Computed properties of Y5IrRhO12 (C2)

This crystal was built from Y5Ir2O12 (C2/m) by replacing 50% of the Ir by Rh in an ordered pattern.

Method
We optimised the atoms and lattice with plane-wave PBEsol in our DFT code, keeping the symmetry. For comparison we relaxed it with the machine-learned potential SevenNet-0.

Computing times, on virtual CPUs of a shared AMD EPYC server
Method | k-points | One run
PBEsol (our DFT code) | 6×6×5 | 2.8 min on 2 CPUs
r2SCAN (our DFT code) | 6×6×5 | 4.4 min on 2 CPUs
HSE06 (VASP) | 4×4×3 | not given
SevenNet-0 | n/a | under 1 s on 1 CPU
One run is the wall time to compute the 19-atom cell from scratch, at fixed geometry with those k-points, plus any analysis of its bands, orbitals and charges, which differs between methods.

PBEsol often misses the gap of magnetic compounds like this one. The spins were started parallel, and another order may lie lower. The k-mesh alone can make changes of about 3% in the density of states, so its trend here is hardly resolved.

Structure
data_Y5IrRhO12
_symmetry_space_group_name_H-M 'C2'
_symmetry_Int_Tables_number 5
_cell_length_a 12.212
_cell_length_b 5.898
_cell_length_c 7.138
_cell_angle_alpha 90
_cell_angle_beta 107.14
_cell_angle_gamma 90
loop_
_atom_site_label
_atom_site_fract_x
_atom_site_fract_y
_atom_site_fract_z
O1 0.0005 0.0031 0.3215
O2 0 0.5053 0.3129
O3 0.1527 0.2454 0.075
O4 0.1504 0.748 0.0708
O5 0.1697 0.2673 0.5851
O6 0.3361 0.2363 0.4144
Y1 0 0.9965 0
Y2 0.3009 0.9925 0.1399
Y3 0.1923 0.4987 0.3319
Rh1 0 0.2526 0.5
Ir1 0 0.7576 0.5

Properties
Formation energy (eV/atom): PBEsol gives −2.709, SevenNet-0 gives −2.645
Spin moment per atom (μB): PBEsol gives 0.05
Volume per atom (Å³): PBEsol gives 12.93, SevenNet-0 gives 13.49
Bulk modulus (GPa): PBEsol gives 161, SevenNet-0 gives 141

It has no band gap in PBEsol, and the states at the Fermi level are mainly O p, Rh d and Ir d. The hybrid HSE06 in our DFT code has no result, as its electronic state failed the program's own checks.

Stability
At 0 K, r2SCAN in our DFT code finds a vibration that is very soft or unstable. Its PBEsol energy of mixing from Y5Ir2O12 and Y5Rh2O12 in the C2/m structure is −10 meV/atom.